Crystal record: Pb2CuO4 (I4/mmm)

Pb2CuO4 was derived from Sr2CuO4 (I4/mmm) by replacing Sr by Pb.

How was it computed?
Our DFT code relaxed the cell in r2SCAN, with our DFT code's soft PAW datasets, plane waves to 500 eV, Gaussian smearing of 0.1 eV. A copy was also relaxed with the hybrid HSE06 (our DFT code), PBEsol (our DFT code) and the machine-learned potential MACE-MPA-0.

Computing times, on virtual CPUs of a shared AMD EPYC server
Method | k-points | One run
r2SCAN (our DFT code) | 10×10×10 | 52 s on 1 CPU
PBEsol (our DFT code) | 10×10×10 | 36 s on 1 CPU
r2SCAN (our DFT code, second run) | 10×10×10 | 29 s on 1 CPU
TM (VASP) | 10×10×10 | not given
HSE06 (our DFT code) | 8×8×8 | 1.7 min on 6 CPUs
MACE-MPA-0 | n/a | under 1 s on 1 CPU
PBEsol+DMFT (w2dynamics) | 12×12×12 | not given
One run is the wall time to compute the 7-atom cell from scratch, at fixed geometry with those k-points, plus any analysis of its bands, orbitals and charges, which differs between methods. DMFT's k-points and times are for primitive cells, which can have fewer atoms, and one run covers its bands and all the iterations of its loop.

A machine-learned potential finds that this structure, once disturbed, distorts and gains at least 79 meV per atom. HSE06 tends to make a metal's bands too wide and its moments too large, so a GGA is often nearer to measurement. The density of states is a broadened average over interpolated bands, and can be 20% or more from the value at the Fermi level itself.

Where are the atoms?
{"space_group": "I4/mmm (No. 139)", "abc_angstrom": [3.86, 3.86, 12.243], "angles": [90, 90, 90], "sites": [["O", "4c", 0, 0.5, 0], ["O", "4e", 0, 0, 0.1601], ["Cu", "2a", 0, 0, 0], ["Pb", "4e", 0, 0, 0.3571]]}

What is known of its stability?
At 0 K, r2SCAN finds it unstable, with imaginary vibration at the zone centre (down to 57i cm⁻¹), though local-orbital PBEsol in the program SIESTA finds no imaginary vibration at the zone centre.

What does the calculation predict?
Property | r2SCAN | HSE06 | PBEsol | MACE-MPA-0
Formation energy (eV/atom) | −0.829 | −0.457 | −0.768 | −0.864
Volume per atom (Å³) | 13.03 | 13.07 | 12.83 | 14.01
Bulk modulus (GPa) | n/a | n/a | 135 | n/a
Density of states at E_F (states/eV per atom) | 0.38 | 0.24 | 0.40 | n/a
Shear modulus (GPa) | n/a | n/a | 50 | n/a
Debye temperature from elasticity (K) | n/a | n/a | 318 | n/a
Highest phonon at Γ (cm⁻¹) | 581 | 573 | 588 | 487

It has no band gap in r2SCAN. It has none in HSE06 either. Dynamical mean-field theory (PBEsol+DMFT in w2dynamics; U = 9.4 eV and J = 0.98 eV on Cu d; a static U of 8 eV on O p) describes the paramagnet at 600 K. Such results depend on U and J, and some true Mott insulators stay metals. The paramagnet is a Fermi liquid. It has a mass enhancement of 1.0 and no large unscreened d moment.